Relaxed structures: EuIn2Bi2

Films of EuIn2Bi2 with (10-10) faces were cut to different thicknesses. Each has the bulk's composition, and bare surfaces. The in-plane lattice was held at the bulk's, and all atoms relaxed.

The (10-10) surface of EuIn2Bi2 (P-3m1), 4.6 Å film, spin-polarized, relaxed in PBEsol:
5
Lattice="5.3025 0 0 0 6.5196 0 0 0 16.0801" pbc="T T F"
In 0 2.332 6.596
Bi 0 5.338 6.646
Eu 2.651 0 8.04
Bi 0 1.181 9.434
In 0 4.187 9.484

The (10-10) surface of EuIn2Bi2 (P-3m1), 9.2 Å film, spin-polarized, relaxed in PBEsol:
10
Lattice="5.3025 0 0 0 6.5196 0 0 0 20.7002" pbc="T T F"
Bi 0 5.246 6.537
In 0 2.157 6.696
Eu 2.651 0.04 8.131
In 0 4.606 9.418
Bi 0 1.626 9.765
Bi 2.651 4.893 10.935
In 2.651 1.914 11.282
Eu 0 6.48 12.569
In 2.651 4.363 14.004
Bi 2.651 1.274 14.164

The (10-10) surface of EuIn2Bi2 (P-3m1), 13.9 Å film, spin-polarized, relaxed in PBEsol:
15
Lattice="5.3025 0 0 0 6.5196 0 0 0 25.3204" pbc="T T F"
Bi 0 5.292 6.583
In 0 2.209 6.716
Eu 2.651 0.04 8.157
In 0 4.643 9.481
Bi 0 1.654 9.74
Bi 2.651 4.9 11.032
In 2.651 1.898 11.232
Eu 0 0 12.66
In 2.651 4.622 14.088
Bi 2.651 1.619 14.289
Bi 0 4.865 15.58
In 0 1.877 15.839
Eu 2.651 6.479 17.164
In 0 4.31 18.604
Bi 0 1.228 18.737
